Ca6SeS5 (P-62m)

Ca6SeS5 was built from MgSe (P63mc) by relaxing it anew from the NiAs type structure, then replacing 83.3% of the Se by S in an ordered pattern, then replacing Mg by Ca.

Our DFT code relaxed the cell in HSE06, with our DFT code's soft PAW datasets, plane waves to 420 eV, Gaussian smearing of 0.02 eV. A copy was also relaxed with r2SCAN (our DFT code) and the machine-learned potential PET-OMat-S+D3(BJ).

Computing times, on virtual CPUs of a shared AMD EPYC server
Method | k-points | One run
HSE06 (our DFT code) | 4×5×5 | 2.2 min on 4 CPUs
HSE06 (VASP) | 3×3×3 | not given
r2SCAN (our DFT code) | 4×5×5 | 71 s on 1 CPU
mBJ (VASP) | 4×5×5 | not given
TASK (VASP) | 4×5×5 | not given
HSEsol (VASP) | 3×3×3 | not given
PET-OMat-S+D3(BJ) | n/a | under 1 s on 1 CPU
One run is the wall time to compute the 12-atom cell from scratch, at fixed geometry with those k-points, plus any analysis of its bands, orbitals and charges, which differs between methods. Semilocal runs correct the energies, forces and stresses of HSE06 (VASP) for a coarse k-mesh, and a single run's time leaves them out.

The formation energy's elemental references include the S8 molecule.

The crystal is hexagonal (P-62m). Its primitive cell in POSCAR format:
Ca6SeS5
1.0
0 0 6.9489
0 6.9113 0
-5.9854 -3.4557 0
Ca Se S
6 1 5
Direct
0.9978 0.9934 0
0.9978 0.3333 0.6601
0.9978 0.6732 0.3399
0.5022 0.9934 0
0.5022 0.3333 0.6601
0.5022 0.6732 0.3399
0.25 0.3333 0
0.25 0.6667 0.6667
0.25 0 0.3333
0.75 0.0014 0.6681
0.75 0.3333 0.3319
0.75 0.6652 0

Band gap (eV): HSE06 gives 3.57, r2SCAN gives 2.95
Formation energy (eV/atom): HSE06 gives −2.215, r2SCAN gives −2.357, PET-OMat-S+D3(BJ) gives −2.205
Volume per atom (Å³): HSE06 gives 23.95, r2SCAN gives 23.91, PET-OMat-S+D3(BJ) gives 23.19
Bulk modulus (GPa): PET-OMat-S+D3(BJ) gives 58
Harmonic-mean electron mass (m_e): r2SCAN gives 0.515

In HSE06 the gap is indirect; the valence edge is mainly S p and Se p.

At 0 K, PBEsol in our DFT code finds no imaginary vibration at the zone centre.